Relaxed structures: RuNi2Ga3

In RuNi2Ga3, every Ga atom was replaced by Si, Zn or Ge. Each began in the structure of RuNi2Ga3, and the atoms and the lattice relaxed within its symmetry.

RuNi2Ga3 (P4/mmm), relaxed in HISS:
{"group": "P4/mmm", "cell": {"a": 2.984, "c": 8.307}, "sites": [["Ga", "1d", 0.5, 0.5, 0.5], ["Ga", "2h", 0.5, 0.5, 0.1707], ["Ni", "2g", 0, 0, 0.3425], ["Ru", "1a", 0, 0, 0]]}

RuNi2Si3 (P4/mmm), unstable to distortion according to a learned potential, relaxed in PBEsol:
{"group": "P4/mmm", "cell": {"a": 2.907, "c": 8.136}, "sites": [["Ni", "2g", 0, 0, 0.3378], ["Ru", "1a", 0, 0, 0], ["Si", "1d", 0.5, 0.5, 0.5], ["Si", "2h", 0.5, 0.5, 0.1789]]}

RuNi2Si3 (P4/mmm), unstable to distortion according to a learned potential, relaxed in HISS:
{"group": "P4/mmm", "cell": {"a": 2.881, "c": 8.086}, "sites": [["Ni", "2g", 0, 0, 0.3393], ["Ru", "1a", 0, 0, 0], ["Si", "1d", 0.5, 0.5, 0.5], ["Si", "2h", 0.5, 0.5, 0.179]]}

RuNi2Si3 (P4/mmm), unstable to distortion according to a learned potential, relaxed in HSE06:
{"group": "P4/mmm", "cell": {"a": 2.901, "c": 8.134}, "sites": [["Ni", "2g", 0, 0, 0.3391], ["Ru", "1a", 0, 0, 0], ["Si", "1d", 0.5, 0.5, 0.5], ["Si", "2h", 0.5, 0.5, 0.1785]]}

RuNi2Zn3 (P4/mmm), unstable to distortion according to a learned potential, relaxed in PBEsol:
{"group": "P4/mmm", "cell": {"a": 2.889, "c": 8.658}, "sites": [["Ni", "2g", 0, 0, 0.3419], ["Ru", "1a", 0, 0, 0], ["Zn", "1d", 0.5, 0.5, 0.5], ["Zn", "2h", 0.5, 0.5, 0.1808]]}

RuNi2Zn3 (P4/mmm), unstable to distortion according to a learned potential, relaxed in HISS:
{"group": "P4/mmm", "cell": {"a": 2.885, "c": 8.786}, "sites": [["Ni", "2g", 0, 0, 0.3415], ["Ru", "1a", 0, 0, 0], ["Zn", "1d", 0.5, 0.5, 0.5], ["Zn", "2h", 0.5, 0.5, 0.1798]]}

RuNi2Zn3 (P4/mmm), unstable to distortion according to a learned potential, relaxed in HSE06:
{"group": "P4/mmm", "cell": {"a": 2.895, "c": 8.844}, "sites": [["Ni", "2g", 0, 0, 0.3416], ["Ru", "1a", 0, 0, 0], ["Zn", "1d", 0.5, 0.5, 0.5], ["Zn", "2h", 0.5, 0.5, 0.1791]]}

RuNi2Ge3 (P4/mmm), unstable to distortion according to a learned potential, relaxed in PBEsol:
{"group": "P4/mmm", "cell": {"a": 3.0, "c": 8.58}, "sites": [["Ge", "1d", 0.5, 0.5, 0.5], ["Ge", "2h", 0.5, 0.5, 0.1747], ["Ni", "2g", 0, 0, 0.3311], ["Ru", "1a", 0, 0, 0]]}

RuNi2Ge3 (P4/mmm), unstable to distortion according to a learned potential, relaxed in HISS:
{"group": "P4/mmm", "cell": {"a": 2.976, "c": 8.525}, "sites": [["Ge", "1d", 0.5, 0.5, 0.5], ["Ge", "2h", 0.5, 0.5, 0.1754], ["Ni", "2g", 0, 0, 0.3333], ["Ru", "1a", 0, 0, 0]]}

RuNi2Ge3 (P4/mmm), unstable to distortion according to a learned potential, relaxed in HSE06:
{"group": "P4/mmm", "cell": {"a": 2.995, "c": 8.584}, "sites": [["Ge", "1d", 0.5, 0.5, 0.5], ["Ge", "2h", 0.5, 0.5, 0.1749], ["Ni", "2g", 0, 0, 0.3324], ["Ru", "1a", 0, 0, 0]]}

RuNi2Si3 (P4/mmm), held on the lattice of RuNi2Ga3, relaxed in r2SCAN:
{"group": "P4/mmm", "cell": {"a": 2.999, "c": 8.344}, "sites": [["Ni", "2g", 0, 0, 0.337], ["Ru", "1a", 0, 0, 0], ["Si", "1d", 0.5, 0.5, 0.5], ["Si", "2h", 0.5, 0.5, 0.1777]]}

RuNi2Si3 (P4/mmm), held on the lattice of RuNi2Ga3, relaxed in PBEsol:
{"group": "P4/mmm", "cell": {"a": 2.991, "c": 8.329}, "sites": [["Ni", "2g", 0, 0, 0.336], ["Ru", "1a", 0, 0, 0], ["Si", "1d", 0.5, 0.5, 0.5], ["Si", "2h", 0.5, 0.5, 0.1769]]}

RuNi2Si3 (P4/mmm), held on the lattice of RuNi2Ga3, relaxed in HISS:
{"group": "P4/mmm", "cell": {"a": 2.985, "c": 8.304}, "sites": [["Ni", "2g", 0, 0, 0.3376], ["Ru", "1a", 0, 0, 0], ["Si", "1d", 0.5, 0.5, 0.5], ["Si", "2h", 0.5, 0.5, 0.177]]}

RuNi2Si3 (P4/mmm), held on the lattice of RuNi2Ga3, relaxed in HSE06:
{"group": "P4/mmm", "cell": {"a": 3.005, "c": 8.338}, "sites": [["Ni", "2g", 0, 0, 0.337], ["Ru", "1a", 0, 0, 0], ["Si", "1d", 0.5, 0.5, 0.5], ["Si", "2h", 0.5, 0.5, 0.1769]]}
